Relaxed structures: ZrHf2Se6

In ZrHf2Se6, a fraction x of the Se atoms was replaced by S. Every composition used one cell of 9 atoms with 6 of these sites, and the atoms and the lattice relaxed.

ZrHf2Se5S (Cm), relaxed in r2SCAN+D3(BJ) (VASP):
{"group": "Cm", "cell": {"a": 6.474, "b": 11.207, "c": 6.157, "beta": 90.11}, "sites": [["Hf", "4b", 0.002, 0.3352, 0.9962], ["S", "2a", 0.1622, 0.5, 0.7714], ["Se", "2a", 0.3342, 0, 0.2522], ["Se", "4b", 0.1681, 0.1684, 0.7428], ["Se", "4b", 0.3332, 0.3309, 0.2516], ["Zr", "2a", 0.497, 0.5, 0.9951]]}

ZrHf2Se5S (Cm), relaxed in rev-vdW-DF2 (VASP):
{"group": "Cm", "cell": {"a": 6.452, "b": 11.17, "c": 6.126, "beta": 90.08}, "sites": [["Hf", "4b", 0.0021, 0.3352, 0.996], ["S", "2a", 0.1628, 0.5, 0.7664], ["Se", "2a", 0.3338, 0, 0.2579], ["Se", "4b", 0.1678, 0.1682, 0.737], ["Se", "4b", 0.3333, 0.3312, 0.2574], ["Zr", "2a", 0.4971, 0.5, 0.9949]]}

ZrHf2Se3S3 (Cm), relaxed in r2SCAN+D3(BJ) (VASP):
{"group": "Cm", "cell": {"a": 6.4, "b": 11.089, "c": 6.069, "beta": 90.68}, "sites": [["Hf", "4b", 0.0039, 0.3332, 0.0039], ["S", "2a", 0.1585, 0.5, 0.7713], ["S", "4b", 0.335, 0.3302, 0.2348], ["Se", "2a", 0.3373, 0, 0.264], ["Se", "4b", 0.1659, 0.1671, 0.7413], ["Zr", "2a", 0.4945, 0.5, 0.0045]]}

ZrHf2Se3S3 (Cm), relaxed in rev-vdW-DF2 (VASP):
{"group": "Cm", "cell": {"a": 6.38, "b": 11.055, "c": 6.036, "beta": 90.68}, "sites": [["Hf", "4b", 0.496, 0.1668, 0.9958], ["S", "2a", 0.3411, 0, 0.2335], ["S", "4b", 0.1647, 0.1695, 0.7602], ["Se", "2a", 0.1632, 0.5, 0.7303], ["Se", "4b", 0.3345, 0.333, 0.2644], ["Zr", "2a", 0.0054, 0, 0.9954]]}

ZrHf2SeS5 (Cm), relaxed in r2SCAN+D3(BJ) (VASP):
{"group": "Cm", "cell": {"a": 6.33, "b": 10.971, "c": 5.936, "beta": 90.08}, "sites": [["Hf", "4b", 0.0019, 0.3316, 0.0037], ["S", "2a", 0.1609, 0.5, 0.2428], ["S", "4b", 0.1698, 0.1676, 0.2434], ["S", "4b", 0.3316, 0.3318, 0.7623], ["Se", "2a", 0.3353, 0, 0.7333], ["Zr", "2a", 0.4973, 0.5, 0.0051]]}

ZrHf2SeS5 (Cm), relaxed in rev-vdW-DF2 (VASP):
{"group": "Cm", "cell": {"a": 6.313, "b": 10.939, "c": 5.902, "beta": 90.04}, "sites": [["Hf", "4b", 0.0019, 0.3316, 0.0039], ["S", "2a", 0.1614, 0.5, 0.2478], ["S", "4b", 0.1693, 0.1673, 0.2484], ["S", "4b", 0.3319, 0.332, 0.7574], ["Se", "2a", 0.335, 0, 0.7276], ["Zr", "2a", 0.4974, 0.5, 0.0052]]}

ZrHf2S6 (P-31m), relaxed in r2SCAN+D3(BJ) (VASP):
{"group": "P-31m", "cell": {"a": 6.298, "c": 5.856}, "sites": [["Hf", "2c", "1/3", "2/3", 0], ["S", "6k", 0, 0.3367, 0.2452], ["Zr", "1a", 0, 0, 0]]}

ZrHf2S6 (P-31m), relaxed in rev-vdW-DF2 (VASP):
{"group": "P-31m", "cell": {"a": 6.281, "c": 5.82}, "sites": [["Hf", "2c", "1/3", "2/3", 0], ["S", "6k", 0, 0.3362, 0.2502], ["Zr", "1a", 0, 0, 0]]}
